Relaxed structures: TiNbAlC

In TiNbAlC, every Nb atom was replaced by Mo or Ta. Each began in the structure of TiNbAlC, and the atoms and the lattice relaxed within its symmetry.

TiTaAlC (P-6m2), relaxed in PBEsol (GPAW):
{"group": "P-6m2", "cell": {"a": 3.046, "c": 13.78}, "sites": [["Al", "1d", "1/3", "2/3", 0.5], ["Al", "1e", "2/3", "1/3", 0], ["C", "2g", 0, 0, 0.255], ["Ta", "2h", "1/3", "2/3", 0.1625], ["Ti", "2i", "2/3", "1/3", 0.3373]]}
